GaCoO3 (Pm-3m)

This crystal was derived from InCoO3 (Pm-3m; itself made from LaCoO3 by substitution) by replacing In by Ga.

VASP relaxed the cell in PBEsol, with PBE PAW potentials (O, Co, Ga_d), a 520 eV cutoff, Gaussian smearing of 0.1 eV. That geometry also served for r2SCAN (VASP). A copy was also relaxed with the machine-learned potential SevenNet-l3i5.

Computing times, on virtual CPUs of a shared server
Method | k-points | One run
PBEsol (VASP) | 11×11×11 | 81 s on 1 CPU
r2SCAN (VASP) | 11×11×11 | 4.7 min on 1 CPU
SevenNet-l3i5 | n/a | under 1 s on 1 CPU
One run is the wall time to compute the 5-atom cell from scratch, at fixed geometry with those k-points, plus any analysis of its bands, orbitals and charges, which differs between methods.

A machine-learned potential finds that this structure, once disturbed, distorts and gains at least 638 meV per atom. The density of states is a broadened average over interpolated bands, and can be 20% or more from the value at the Fermi level itself. PBEsol often misses the gap of magnetic compounds like this one. Bulk GaCoO3 was computed with parallel spins. At its relaxed geometry under PBEsol, the lower of two antiparallel starts ends about 40 meV per magnetic atom higher, and no other order was tried. The k-mesh alone can make changes of about 3% in the density of states, so its trend here is hardly resolved.

Property | Method and value
Formation energy (eV/atom) | PBEsol gives −0.718
Spin moment per atom (μB) | PBEsol gives 0.27, r2SCAN gives 0.34
Volume per atom (Å³) | PBEsol gives 9.68, SevenNet-l3i5 gives 10.05
Bulk modulus (GPa) | SevenNet-l3i5 gives 199
Density of states at E_F (states/eV per atom) | PBEsol gives 0.71, r2SCAN gives 0.63

It has no band gap in PBEsol, and the states at the Fermi level are mainly Co d and O p.

At 0 K, SevenNet-l3i5 finds it unstable, with imaginary vibration at the zone centre (down to 321i cm⁻¹).

The crystal is cubic (Pm-3m). Its primitive cell in POSCAR format:
GaCoO3
1.0
3.6437 0 0
0 3.6437 0
0 0 3.6437
O Co Ga
3 1 1
Direct
0.5 0 0
0 0.5 0
0 0 0.5
0 0 0
0.5 0.5 0.5